Computed properties of Ca3Al3Ge2NbO14 (P321)

Ca3Al3Ge2NbO14 was derived from Ca3Al3Si2NbO14 (P321) by replacing Si by Ge.

Method
The geometry is from r2SCAN (VASP, 520 eV cutoff) under symmetry constraints. Single-point runs followed with the hybrid HSE06 (VASP). Values from PBEsol (VASP) and the machine-learned potential MACE-MPA-0 follow a separate relaxation.

Computing times, on virtual CPUs of a shared Intel Xeon server
Method | k-points | One run
r2SCAN (VASP) | 3×3×4 | 5 min on 2 CPUs
PBEsol (VASP) | 3×3×4 | 4.1 min on 1 CPU
TASK (VASP) | 3×3×4 | 25 min on 2 CPUs
DD-RSH-CAM (VASP) | 2×2×2 | 8.1 min on 12 CPUs
HSE06 (VASP) | 2×2×3 | 9.2 min on 16 CPUs
MACE-MPA-0 | n/a | under 1 s on 1 CPU
One run is the wall time to compute the 23-atom cell from scratch, at fixed geometry with those k-points, plus any analysis of its bands, orbitals and charges, which differs between methods. One run of DD-RSH-CAM (VASP) leaves out the run for its permittivity. Semilocal runs correct the energies, forces and stresses of HSE06 (VASP) for a coarse k-mesh, and a single run's time leaves them out.

The HSE06 k-mesh is coarse, which can put its gap about 0.05 eV off.

Structure
data_Ca3Al3Ge2NbO14
_symmetry_space_group_name_H-M 'P321'
_symmetry_Int_Tables_number 150
_cell_length_a 8.088
_cell_length_b 8.088
_cell_length_c 4.968
_cell_angle_alpha 90
_cell_angle_beta 90
_cell_angle_gamma 120
loop_
_atom_site_label
_atom_site_fract_x
_atom_site_fract_y
_atom_site_fract_z
O1 0.6667 0.3333 0.1905
O2 0.223 0.0853 0.2439
O3 0.3135 0.4599 0.3115
Al1 0 0.7508 0.5
Ge1 0.3333 0.6667 0.463
Ca1 0 0.4221 0
Nb1 0 0 0

Ca has 8 O at 2.38 to 2.85 Å; Nb has 6 O at 1.99 Å; Al has 4 O at 1.77 to 1.78 Å.

Properties
Property | r2SCAN | HSE06 | PBEsol | MACE-MPA-0
Band gap (eV) | 4.34 | 5.46 | 3.82 | n/a
Formation energy (eV/atom) | −2.982 | n/a | −2.795 | −2.839
Volume per atom (Å³) | 12.24 | n/a | 12.11 | 12.74
Mean static permittivity | n/a | n/a | 23.2 | n/a
Bulk modulus (GPa) | 111 | n/a | 107 | 98
Harmonic-mean hole mass (m_e) | n/a | 2.33 | n/a | n/a

In r2SCAN the gap is indirect; the valence edge is mainly O p; the conduction edge is mainly Nb d. The hybrid DD-RSH-CAM in the program VASP disagrees on the band gap, giving 7.37 eV.

Stability
At 0 K, PBEsol finds no imaginary vibration at the zone centre.